Orthorhombic ScAl2B3N6 from first principles

This crystal was built from GaAl2B3N6 (Amm2; itself made from BN by substitution) by replacing Ga by Sc.

We optimised the atoms and lattice with plane-wave PBE+D3(BJ) in VASP, keeping the symmetry.

Computing times, on virtual CPUs of a shared server
Method | k-points | One run
PBE+D3(BJ) (VASP) | 11×11×6 | 3.7 min on 2 CPUs
One run is the wall time to compute the 12-atom cell from scratch, at fixed geometry with those k-points, plus any analysis of its bands, orbitals and charges, which differs between methods.

A machine-learned potential finds that this structure, once disturbed, distorts and gains at least 424 meV per atom.

Orthorhombic, Amm2 (No. 38), with a = 4.988 Å, b = 2.820 Å, c = 15.830 Å
B 2a (0, 0, 0.0590), 2a (0, 0, 0.7095), 2b (1/2, 0, 0.2761)
N 2a (0, 0, 0.6101), 2b (1/2, 0, 0.0689), 2a (0, 0, 0.2550), 2b (1/2, 0, 0.7384), 2a (0, 0, 0.9593), 2b (1/2, 0, 0.3664)
Al 2b (1/2, 0, 0.6285), 2a (0, 0, 0.3791)
Sc 2b (1/2, 0, 0.9498)

Sc has 3 N at 1.88 to 1.93 Å; Al has 3 N at 1.70 to 1.96 Å; B has 3 N at 1.43 to 1.63 Å.

Property | PBE+D3(BJ)
Band gap (eV) | 1.86
Formation energy (eV/atom) | −0.751
Volume per atom (Å³) | 9.28

In PBE+D3(BJ) the gap is direct; the valence edge is mainly N p; the conduction edge is mainly N s, Sc d and N p.